Relaxed structures: MgZnO2

A uniaxial stress strained MgZnO2 along [0001]. Positive strain is tensile. The atoms and the rest of the lattice relaxed, so that the only stress is the imposed one.

MgZnO2 (P3m1), +1.2% uniaxial strain along [0001], relaxed in PBE (VASP):
{"group": "P3m1", "cell": {"a": 3.288, "c": 5.27}, "sites": [["Mg", "1b", "1/3", "2/3", 0.4958], ["O", "1a", 0, 0, 0.385], ["O", "1b", "1/3", "2/3", 0.8768], ["Zn", "1a", 0, 0, 0.003]]}

MgZnO2 (P3m1), +2.4% uniaxial strain along [0001], relaxed in PBE (VASP):
{"group": "P3m1", "cell": {"a": 3.277, "c": 5.333}, "sites": [["Mg", "1b", "1/3", "2/3", 0.4973], ["O", "1a", 0, 0, 0.3834], ["O", "1b", "1/3", "2/3", 0.8751], ["Zn", "1a", 0, 0, 0.0048]]}

MgZnO2 (P3m1), +3.6% uniaxial strain along [0001], relaxed in PBE (VASP):
{"group": "P3m1", "cell": {"a": 3.267, "c": 5.395}, "sites": [["Mg", "1b", "1/3", "2/3", 0.4987], ["O", "1a", 0, 0, 0.3818], ["O", "1b", "1/3", "2/3", 0.8736], ["Zn", "1a", 0, 0, 0.0065]]}

MgZnO2 (P3m1), +3.6% uniaxial strain along [0001], other dimensions held, relaxed in PBE (VASP):
{"group": "P3m1", "cell": {"a": 3.3, "c": 5.395}, "sites": [["Mg", "1b", "1/3", "2/3", 0.4976], ["O", "1a", 0, 0, 0.3828], ["O", "1b", "1/3", "2/3", 0.875], ["Zn", "1a", 0, 0, 0.0052]]}
